Relaxed structures: ErTiGe

Films of ErTiGe with (100) faces were cut to different thicknesses. Each has the bulk's composition, and bare surfaces. The in-plane lattice was held at the bulk's, and all atoms relaxed.

ErTiGe (P4/nmm), spin-polarized, relaxed in PBEsol (our DFT code):
{"group": "P4/nmm", "origin": 2, "cell": {"a": 4.004, "c": 7.623}, "sites": [["Er", "2c", 0.25, 0.25, 0.6602], ["Ge", "2c", 0.25, 0.25, 0.2402], ["Ti", "2a", 0.25, 0.75, 0]]}

ErTiGe (P4/nmm), spin-polarized, relaxed in r2SCAN (VASP):
{"group": "P4/nmm", "origin": 2, "cell": {"a": 4.053, "c": 7.716}, "sites": [["Er", "2c", 0.25, 0.25, 0.6591], ["Ge", "2c", 0.25, 0.25, 0.2428], ["Ti", "2a", 0.25, 0.75, 0]]}

The (100) surface of ErTiGe (P4/nmm), 4.0 Å film, spin-polarized, relaxed in PBEsol (our DFT code):
6
Lattice="4.0043 0 0 0 7.6234 0 0 0 15.0022" pbc="T T F"
Er 0 4.9 6.375
Ti 2.002 0.177 6.591
Ge 0 1.859 6.78
Ge 2.002 5.764 8.222
Ti 0 7.446 8.411
Er 2.002 2.724 8.627
